Relaxed structures: GeHf3O8

The Hf and Ge atoms of GeHf3O8 were arranged in different patterns on the sites that they share. All patterns used one cell of 24 atoms with 8 of these sites, and the atoms and the lattice relaxed.

GeHf3O8 (Pmmm), relaxed in PBE (VASP):
{"group": "Pmmm", "cell": {"a": 3.158, "b": 6.731, "c": 6.804}, "sites": [["Ge", "1g", 0, 0.5, 0.5], ["Hf", "1a", 0, 0, 0], ["Hf", "1d", 0.5, 0, 0.5], ["Hf", "1f", 0.5, 0.5, 0], ["O", "2m", 0, 0.3054, 0], ["O", "2n", 0, 0.2065, 0.5], ["O", "2s", 0.5, 0, 0.1962], ["O", "2t", 0.5, 0.5, 0.3156]]}

GeHf3O8 (P2/m), relaxed in PBE (VASP):
{"group": "P2/m", "cell": {"a": 6.331, "b": 6.737, "c": 7.451, "beta": 115.09}, "sites": [["Ge", "1b", 0, 0.5, 0], ["Ge", "1h", 0.5, 0.5, 0.5], ["Hf", "1e", 0.5, 0.5, 0], ["Hf", "1f", 0, 0.5, 0.5], ["Hf", "2m", 0.2442, 0, 0.9954], ["Hf", "2m", 0.2527, 0, 0.4997], ["O", "2k", 0, 0.1947, 0.5], ["O", "2l", 0.5, 0.2073, 0.5], ["O", "2m", 0.1028, 0, 0.1965], ["O", "2m", 0.4072, 0, 0.8066], ["O", "2n", 0.1633, 0.5, 0.3001], ["O", "2n", 0.3614, 0.5, 0.6872], ["O", "4o", 0.228, 0.3119, 0.9878]]}

GeHf3O8 (Cmcm), relaxed in PBE (VASP):
{"group": "Cmcm", "cell": {"a": 6.327, "b": 13.443, "c": 6.752}, "sites": [["Ge", "4c", 0, 0.375, 0.25], ["Hf", "4c", 0, 0.1257, 0.75], ["Hf", "8g", 0.2465, 0.3755, 0.75], ["O", "4c", 0, 0.0286, 0.25], ["O", "4c", 0, 0.2275, 0.25], ["O", "4c", 0, 0.2775, 0.75], ["O", "4c", 0, 0.4797, 0.75], ["O", "16h", 0.2342, 0.3748, 0.0608]]}

GeHf3O8 (Amm2), relaxed in PBE (VASP):
{"group": "Amm2", "cell": {"a": 6.759, "b": 13.45, "c": 6.332}, "sites": [["Ge", "2a", 0, 0, 0.5038], ["Ge", "2b", 0.5, 0, 0.7477], ["Hf", "2a", 0, 0, 0.998], ["Hf", "2b", 0.5, 0, 0.2576], ["Hf", "4d", 0, 0.2484, 0.2537], ["Hf", "4e", 0.5, 0.2498, 0.0023], ["O", "4c", 0.1898, 0, 0.269], ["O", "4c", 0.1971, 0, 0.7424], ["O", "4d", 0, 0.1458, 0.5078], ["O", "4d", 0, 0.1533, 0.0003], ["O", "4e", 0.5, 0.093, 0.9825], ["O", "4e", 0.5, 0.0951, 0.5213], ["O", "8f", 0.3051, 0.2426, 0.2525]]}
